Computed properties of AgCd2GaS4 (I-42m)

The starting structure is a calculated one from the Alexandria database (agm004872481).

r2SCAN: meta-GGA DFT (our DFT code), gave the structure
HSE06: hybrid DFT (VASP), at the r2SCAN geometry
PBEsol: plane-wave DFT (our DFT code), relaxed for itself
MACE-MPA-0: machine-learned potential, relaxed for itself

Computing times, on virtual CPUs of a shared AMD EPYC server
Method | k-points | One run
r2SCAN (our DFT code) | 6×6×6 | 87 s on 1 CPU
PBEsol (our DFT code) | 6×6×6 | 48 s on 1 CPU
r2SCAN+D3(BJ)-ATM (our DFT code) | 6×6×6 | 52 s on 1 CPU
HISS (our DFT code) | 3×3×3 | 67 s on 1 CPU
HSE06 (VASP) | 3×3×3 | not given
MACE-MPA-0 | n/a | under 1 s on 1 CPU
One run is the wall time to compute the 8-atom cell from scratch, at fixed geometry with those k-points, plus any analysis of its bands, orbitals and charges, which differs between methods.

The formation energy's elemental references include the S8 molecule.

Tetragonal, I-42m (No. 121), with a = 5.828 Å, c = 11.038 Å
S 8i (0.271, 0.271, 0.1166)
Ga 2b (0, 0, 1/2)
Ag 2a (0, 0, 0)
Cd 4d (0, 1/2, 1/4)

Cd has 4 S at 2.54 Å; Ga has 4 S at 2.29 Å; Ag has 4 S at 2.58 Å.

At 0 K, r2SCAN finds no imaginary vibration at the zone centre.

Property | Method and value
Band gap (eV) | r2SCAN gives 1.45, HSE06 gives 2.13, PBEsol gives 0.89
Formation energy (eV/atom) | r2SCAN gives −0.740, PBEsol gives −0.587, MACE-MPA-0 gives −0.587
Volume per atom (Å³) | r2SCAN gives 23.43, PBEsol gives 22.79, MACE-MPA-0 gives 24.28
Mean static permittivity | r2SCAN gives 9.1
Bulk modulus (GPa) | PBEsol gives 66, MACE-MPA-0 gives 52
Harmonic-mean electron mass (m_e) | r2SCAN gives 0.165, PBEsol gives 0.121
Harmonic-mean hole mass (m_e) | r2SCAN gives 0.55, PBEsol gives 0.38

In r2SCAN the gap is direct; the valence edge is mainly S p and Ag d; the conduction edge is mainly Cd s and S s.

A sample of this composition has been made, with a cell that fits Pmn21 (quoted by Bozhko et al., 2013).